Relaxed structures: Hf

Films of Hf with (0001) faces were cut to different thicknesses. Each has the bulk's composition, and bare surfaces. The in-plane lattice was held at the bulk's, and all atoms relaxed.

The (0001) surface of Hf (P63/mmc), 7.5 Å film, relaxed in r2SCAN (VASP):
3
Lattice="3.1946 0 0 -1.5973 2.7666 0 0 0 17.9928" pbc="T T F"
Hf 1.597 0.922 6.577
Hf 0 1.844 8.996
Hf 1.597 0.922 11.416

The (0001) surface of Hf (P63/mmc), 7.5 Å film, relaxed in PBEsol (Quantum ESPRESSO):
3
Lattice="3.1643 0 0 -1.5821 2.7403 0 0 0 17.9928" pbc="T T F"
Hf 1.582 0.913 6.593
Hf 0 1.827 8.996
Hf 1.582 0.913 11.399

The (0001) surface of Hf (P63/mmc), 7.5 Å film, relaxed in LDA (GPAW):
3
Lattice="3.121 0 0 -1.5605 2.7028 0 0 0 17.9928" pbc="T T F"
Hf 1.56 0.901 6.612
Hf 0 1.802 8.996
Hf 1.56 0.901 11.381

The (0001) surface of Hf (P63/mmc), 10.0 Å film, relaxed in r2SCAN (VASP):
4
Lattice="3.1946 0 0 -1.5973 2.7666 0 0 0 20.4892" pbc="T T F"
Hf 1.597 0.922 6.567
Hf 0 1.844 8.912
Hf 1.597 0.922 11.577
Hf 0 1.844 13.922

The (0001) surface of Hf (P63/mmc), 10.0 Å film, relaxed in PBEsol (Quantum ESPRESSO):
4
Lattice="3.1643 0 0 -1.5821 2.7403 0 0 0 20.4892" pbc="T T F"
Hf 1.582 0.913 6.6
Hf 0 1.827 8.929
Hf 1.582 0.913 11.56
Hf 0 1.827 13.889

The (0001) surface of Hf (P63/mmc), 10.0 Å film, relaxed in LDA (GPAW):
4
Lattice="3.121 0 0 -1.5605 2.7028 0 0 0 20.4892" pbc="T T F"
Hf 1.56 0.901 6.636
Hf 0 1.802 8.947
Hf 1.56 0.901 11.542
Hf 0 1.802 13.853

The (0001) surface of Hf (P63/mmc), 12.5 Å film, relaxed in r2SCAN (VASP):
5
Lattice="3.1946 0 0 -1.5973 2.7666 0 0 0 22.9856" pbc="T T F"
Hf 1.597 0.922 6.567
Hf 0 1.844 8.926
Hf 1.597 0.922 11.493
Hf 0 1.844 14.059
Hf 1.597 0.922 16.418

The (0001) surface of Hf (P63/mmc), 12.5 Å film, relaxed in PBEsol (Quantum ESPRESSO):
5
Lattice="3.1643 0 0 -1.5821 2.7403 0 0 0 22.9856" pbc="T T F"
Hf 1.582 0.913 6.604
Hf 0 1.827 8.941
Hf 1.582 0.913 11.493
Hf 0 1.827 14.044
Hf 1.582 0.913 16.382

The (0001) surface of Hf (P63/mmc), 12.5 Å film, relaxed in LDA (GPAW):
5
Lattice="3.121 0 0 -1.5605 2.7028 0 0 0 22.9856" pbc="T T F"
Hf 1.56 0.901 6.65
Hf 0 1.802 8.966
Hf 1.56 0.901 11.493
Hf 0 1.802 14.02
Hf 1.56 0.901 16.335

The (0001) surface of Hf (P63/mmc), 15.0 Å film, relaxed in r2SCAN (VASP):
6
Lattice="3.1946 0 0 -1.5973 2.7666 0 0 0 25.482" pbc="T T F"
Hf 1.597 0.922 6.556
Hf 0 1.844 8.913
Hf 1.597 0.922 11.515
Hf 0 1.844 13.967
Hf 1.597 0.922 16.569
Hf 0 1.844 18.926

The (0001) surface of Hf (P63/mmc), 15.0 Å film, relaxed in PBEsol (Quantum ESPRESSO):
6
Lattice="3.1643 0 0 -1.5821 2.7403 0 0 0 25.482" pbc="T T F"
Hf 1.582 0.913 6.597
Hf 0 1.827 8.938
Hf 1.582 0.913 11.511
Hf 0 1.827 13.971
Hf 1.582 0.913 16.544
Hf 0 1.827 18.885

The (0001) surface of Hf (P63/mmc), 15.0 Å film, relaxed in LDA (GPAW):
6
Lattice="3.121 0 0 -1.5605 2.7028 0 0 0 25.482" pbc="T T F"
Hf 1.56 0.901 6.658
Hf 0 1.802 8.98
Hf 1.56 0.901 11.518
Hf 0 1.802 13.964
Hf 1.56 0.901 16.502
Hf 0 1.802 18.824
